Relaxed structures: Sn3GeO8

One point defect at a time was put into Sn3GeO8: O vacancy (site 2 of 3); Sn vacancy (site 1 of 2); Sn vacancy (site 2 of 2). The perfect cell has 24 atoms. Its lattice was held, and the atoms relaxed.

A neutral O vacancy (site 2 of 3) in Sn3GeO8 (Cmmm), 24-atom cell, relaxed in PBEsol (VASP):
{"group": "Imm2", "cell": {"a": 6.64, "b": 12.554, "c": 6.613}, "sites": [["Ge", "2a", 0, 0, 0.9974], ["Ge", "2b", 0, 0.5, 0.0214], ["O", "2a", 0, 0, 0.2898], ["O", "2a", 0, 0, 0.7037], ["O", "2b", 0, 0.5, 0.2883], ["O", "4d", 0, 0.2472, 0.695], ["O", "4d", 0, 0.257, 0.3127], ["O", "8e", 0.1853, 0.3857, 0.9798], ["O", "8e", 0.1861, 0.1164, 0.0031], ["Sn", "4d", 0, 0.123, 0.494], ["Sn", "4d", 0, 0.25, 0.0042], ["Sn", "4d", 0, 0.386, 0.5237]]}
